Relaxed structures: La2Te3

In La2Te3, a fraction x of the Te atoms was replaced by S. Every composition used one cell of 20 atoms with 12 of these sites, and the atoms and the lattice relaxed.

La2Te3 (Fddd), relaxed in HSE06 (VASP):
{"group": "Fddd", "origin": 2, "cell": {"a": 9.317, "b": 12.955, "c": 27.585}, "sites": [["La", "16g", 0.125, 0.125, 0.3714], ["La", "16g", 0.125, 0.125, 0.5406], ["Te", "16e", 0.1146, 0.375, 0.875], ["Te", "32h", 0.1146, 0.3727, 0.7055]]}

La2Te3 (Fddd), relaxed in r2SCAN (VASP):
{"group": "Fddd", "origin": 2, "cell": {"a": 9.328, "b": 12.993, "c": 27.683}, "sites": [["La", "16g", 0.125, 0.125, 0.3714], ["La", "16g", 0.125, 0.125, 0.5406], ["Te", "16e", 0.1151, 0.375, 0.875], ["Te", "32h", 0.1152, 0.3728, 0.7056]]}

La8Te11S (C2), relaxed in PBEsol (VASP):
{"group": "C2", "cell": {"a": 12.499, "b": 9.196, "c": 14.87, "beta": 114.62}, "sites": [["La", "4c", 0.081, 0.7512, 0.6633], ["La", "4c", 0.0842, 0.4958, 0.1696], ["La", "4c", 0.2362, 0.4949, 0.5063], ["La", "4c", 0.2468, 0.2484, 0.9928], ["S", "2b", 0, 0.5538, 0.5], ["Te", "2a", 0, 0.2537, 0], ["Te", "2a", 0, 0.7384, 0], ["Te", "2b", 0, 0.9985, 0.5], ["Te", "4c", 0.1639, 0.2527, 0.3382], ["Te", "4c", 0.1653, 0.9896, 0.8367], ["Te", "4c", 0.1718, 0.5087, 0.8355], ["Te", "4c", 0.1742, 0.7365, 0.3384]]}

La8Te11S (C2), relaxed in r2SCAN (VASP):
{"group": "C2", "cell": {"a": 12.725, "b": 9.342, "c": 15.144, "beta": 114.72}, "sites": [["La", "4c", 0.0813, 0.7506, 0.6629], ["La", "4c", 0.0844, 0.4965, 0.1699], ["La", "4c", 0.2369, 0.4956, 0.5068], ["La", "4c", 0.2465, 0.248, 0.9926], ["S", "2b", 0, 0.5542, 0.5], ["Te", "2a", 0, 0.2572, 0], ["Te", "2a", 0, 0.7361, 0], ["Te", "2b", 0, 0.9953, 0.5], ["Te", "4c", 0.1659, 0.2549, 0.3396], ["Te", "4c", 0.1677, 0.9876, 0.8377], ["Te", "4c", 0.1702, 0.5091, 0.8363], ["Te", "4c", 0.1727, 0.7362, 0.3396]]}

La2TeS2 (Fddd), relaxed in HSE06 (VASP):
{"group": "Fddd", "origin": 2, "cell": {"a": 8.495, "b": 12.872, "c": 25.402}, "sites": [["La", "16g", 0.125, 0.125, 0.3665], ["La", "16g", 0.125, 0.125, 0.5346], ["S", "32h", 0.1017, 0.3466, 0.7003], ["Te", "16e", 0.1076, 0.375, 0.375]]}

La2TeS2 (Fddd), relaxed in PBEsol (VASP):
{"group": "Fddd", "origin": 2, "cell": {"a": 8.408, "b": 12.736, "c": 25.09}, "sites": [["La", "16g", 0.125, 0.125, 0.3661], ["La", "16g", 0.125, 0.125, 0.5347], ["S", "32h", 0.1012, 0.3466, 0.7003], ["Te", "16e", 0.1047, 0.375, 0.375]]}

La2TeS2 (Fddd), relaxed in r2SCAN (VASP):
{"group": "Fddd", "origin": 2, "cell": {"a": 8.513, "b": 12.892, "c": 25.456}, "sites": [["La", "16g", 0.125, 0.125, 0.3667], ["La", "16g", 0.125, 0.125, 0.5345], ["S", "32h", 0.1023, 0.3471, 0.7005], ["Te", "16e", 0.1073, 0.375, 0.375]]}

La8Te3S9 (C2), relaxed in PBEsol (VASP):
{"group": "C2", "cell": {"a": 11.915, "b": 8.605, "c": 13.571, "beta": 112.41}, "sites": [["La", "4c", 0.0751, 0.7869, 0.669], ["La", "4c", 0.0851, 0.4895, 0.1759], ["La", "4c", 0.2368, 0.4984, 0.5218], ["La", "4c", 0.2399, 0.2257, 0.992], ["S", "2a", 0, 0.2717, 0], ["S", "2a", 0, 0.6984, 0], ["S", "2b", 0, 0.565, 0.5], ["S", "4c", 0.1609, 0.7209, 0.3468], ["S", "4c", 0.1935, 0.9658, 0.8557], ["S", "4c", 0.1976, 0.282, 0.354], ["Te", "2b", 0, 0.0583, 0.5], ["Te", "4c", 0.1799, 0.484, 0.8139]]}

La8Te3S9 (C2), relaxed in r2SCAN (VASP):
{"group": "C2", "cell": {"a": 12.127, "b": 8.685, "c": 13.88, "beta": 113.13}, "sites": [["La", "4c", 0.0765, 0.7839, 0.6686], ["La", "4c", 0.0871, 0.4937, 0.1746], ["La", "4c", 0.2369, 0.5003, 0.5189], ["La", "4c", 0.237, 0.2239, 0.9923], ["S", "2a", 0, 0.2726, 0], ["S", "2a", 0, 0.6999, 0], ["S", "2b", 0, 0.5621, 0.5], ["S", "4c", 0.1588, 0.725, 0.3468], ["S", "4c", 0.1927, 0.9645, 0.8554], ["S", "4c", 0.1975, 0.2823, 0.3531], ["Te", "2b", 0, 0.055, 0.5], ["Te", "4c", 0.1759, 0.4816, 0.816]]}

La2S3 (Fddd), relaxed in HSE06 (VASP):
{"group": "Fddd", "origin": 2, "cell": {"a": 8.546, "b": 11.81, "c": 25.085}, "sites": [["La", "16g", 0.125, 0.125, 0.368], ["La", "16g", 0.125, 0.125, 0.5392], ["S", "16e", 0.0972, 0.375, 0.875], ["S", "32h", 0.1031, 0.3649, 0.7017]]}

La2S3 (Fddd), relaxed in r2SCAN (VASP):
{"group": "Fddd", "origin": 2, "cell": {"a": 8.563, "b": 11.828, "c": 25.136}, "sites": [["La", "16g", 0.125, 0.125, 0.3679], ["La", "16g", 0.125, 0.125, 0.5391], ["S", "16e", 0.0978, 0.375, 0.875], ["S", "32h", 0.1035, 0.3654, 0.7018]]}
